Relaxed structures: MgSnF6

The Mg and Sn atoms of MgSnF6 were arranged in different patterns on the sites that they share. All patterns used one cell of 16 atoms with 4 of these sites, and the atoms and the lattice relaxed.

MgSnF6 (P4/mmm), P4/mmm order with 67% unlike pairs, relaxed in r2SCAN (VASP):
{"group": "P4/mmm", "cell": {"a": 5.587, "c": 3.978}, "sites": [["F", "1a", 0, 0, 0], ["F", "1c", 0.5, 0.5, 0], ["F", "4k", 0.2538, 0.2538, 0.5], ["Mg", "1b", 0, 0, 0.5], ["Sn", "1d", 0.5, 0.5, 0.5]]}

MgSnF6 (P4/mmm), P4/mmm order with 67% unlike pairs, relaxed in PBEsol (Quantum ESPRESSO):
{"group": "P4/mmm", "cell": {"a": 5.63, "c": 3.993}, "sites": [["F", "1a", 0, 0, 0], ["F", "1c", 0.5, 0.5, 0], ["F", "4k", 0.2551, 0.2551, 0.5], ["Mg", "1b", 0, 0, 0.5], ["Sn", "1d", 0.5, 0.5, 0.5]]}

MgSnF6 (P4/mmm), P4/mmm order with 33% unlike pairs, relaxed in r2SCAN (VASP):
{"group": "P4/mmm", "cell": {"a": 4.001, "c": 8.019}, "sites": [["F", "2e", 0, 0.5, 0.5], ["F", "2f", 0, 0.5, 0], ["F", "2g", 0, 0, 0.2645], ["Mg", "1a", 0, 0, 0], ["Sn", "1b", 0, 0, 0.5]]}

MgSnF6 (P4/mmm), P4/mmm order with 33% unlike pairs, relaxed in PBEsol (Quantum ESPRESSO):
{"group": "P4/mmm", "cell": {"a": 4.024, "c": 8.154}, "sites": [["F", "2e", 0, 0.5, 0.5], ["F", "2f", 0, 0.5, 0], ["F", "2g", 0, 0, 0.2664], ["Mg", "1a", 0, 0, 0], ["Sn", "1b", 0, 0, 0.5]]}
